Computed properties of Ir2ZnAl (P42/mmc)

This crystal was derived from Ir2ZnAl (Fm-3m) by rearranging the Al and Zn atoms into a pattern of space group P42/mmc.

How was it computed?
VASP relaxed the cell in r2SCAN, with PBE PAW potentials (Al, Zn, Ir), a 450 eV cutoff, Gaussian smearing of 0.1 eV. That geometry also served for the hybrid HSE06 (VASP).

Computing times, on virtual CPUs of a shared Intel Xeon server
Method | k-points | One run
r2SCAN (VASP) | 6×6×6 | not given
r2SCAN (GPAW) | 6×6×6 | 9.4 min on 8 CPUs
HSE06 (VASP) | 6×6×6 | not given
One run is the wall time to compute the 16-atom cell from scratch, at fixed geometry with those k-points, plus any analysis of its bands, orbitals and charges, which differs between methods. HSE06 (VASP) takes its exact exchange from every second k-point along each axis.

HSE06 tends to make a metal's bands too wide and its moments too large, so a GGA is often nearer to measurement. The density of states is a broadened average over interpolated bands, and can be 20% or more from the value at the Fermi level itself.

What does the calculation predict?
Formation energy (eV/atom): r2SCAN gives −0.683
Volume per atom (Å³): r2SCAN gives 13.49
Density of states within 0.4 eV of E_F (states/eV per atom): r2SCAN gives 0.25, HSE06 gives 0.16

It has no band gap in r2SCAN, and the states at the Fermi level are mainly Ir d. It has none in HSE06 either. With 7×7×7 k-points in place of 6×6×6, r2SCAN gives a density of states within 0.4 eV of E_F of 0.29 states/eV per atom.

What is known of its stability?
At 0 K, the machine-learned potential MACE-MPA-0 finds no imaginary vibration at the zone centre. In r2SCAN another ordering, of space group Pm-3m, lies 11 meV/atom lower.

Where are the atoms?
The crystal is tetragonal (P42/mmc). Its primitive cell in extended XYZ format, in Å:
16
Lattice="0 0 -6.0023 0 -6.0023 0 -5.9929 0 0" pbc="T T T"
Al -2.996 -3.001 -3.001
Al 0 0 -3.001
Al 0 0 0
Al -2.996 0 -3.001
Zn 0 -3.001 0
Zn -2.996 0 0
Zn -2.996 -3.001 0
Zn 0 -3.001 -3.001
Ir -4.495 -4.517 -4.486
Ir -1.498 -1.485 -4.486
Ir -1.498 -4.517 -1.516
Ir -4.495 -1.485 -1.516
Ir -1.498 -1.485 -1.516
Ir -4.495 -4.517 -1.516
Ir -4.495 -1.485 -4.486
Ir -1.498 -4.517 -4.486